Crystal record: TaWMoAs3 (Amm2)

TaWMoAs3 was derived from TaWMoP3 (Amm2; itself made from MoP by substitution) by replacing P by As.

VASP relaxed the cell in r2SCAN, with PBE PAW potentials (As, Mo_sv, Ta_pv, W_sv), a 520 eV cutoff, Gaussian smearing of 0.1 eV. A copy was also relaxed with the machine-learned potential PET-MAD-S 1.6.

Computing times, on virtual CPUs of a shared Intel Xeon server
Method | k-points | One run
r2SCAN (VASP) | 12×12×12 | not given
r2SCAN (GPAW) | 12×12×12 | 11 min on 8 CPUs
revTPSS (VASP) | 12×12×12 | not given
PET-MAD-S 1.6 | n/a | under 1 s on 1 CPU
One run is the wall time to compute the 6-atom cell from scratch, at fixed geometry with those k-points, plus any analysis of its bands, orbitals and charges, which differs between methods.

The density of states is a broadened average over interpolated bands, and can be 20% or more from the value at the Fermi level itself.

Formation energy (eV/atom): r2SCAN gives −0.257, PET-MAD-S 1.6 gives −0.245
Volume per atom (Å³): r2SCAN gives 16.61, PET-MAD-S 1.6 gives 16.57
Bulk modulus (GPa): PET-MAD-S 1.6 gives 179
Density of states at E_F (states/eV per atom): r2SCAN gives 0.49

It has no band gap in r2SCAN, and the states at the Fermi level are mainly Mo d, W d and Ta d.

At 0 K, PET-MAD-S 1.6 finds no imaginary vibration in a supercell of 24 atoms.

The crystal is orthorhombic (Amm2). Its primitive cell in extended XYZ format, in Å:
6
Lattice="-3.3666 0 0 0 3.3706 0 0 -1.6853 -8.781" pbc="T T T"
As -1.683 1.685 -6.866
As -1.683 0 -3.866
As -1.683 1.685 -0.969
Mo 0 0 -0.046
Ta 0 0 -5.847
W 0 1.685 -2.895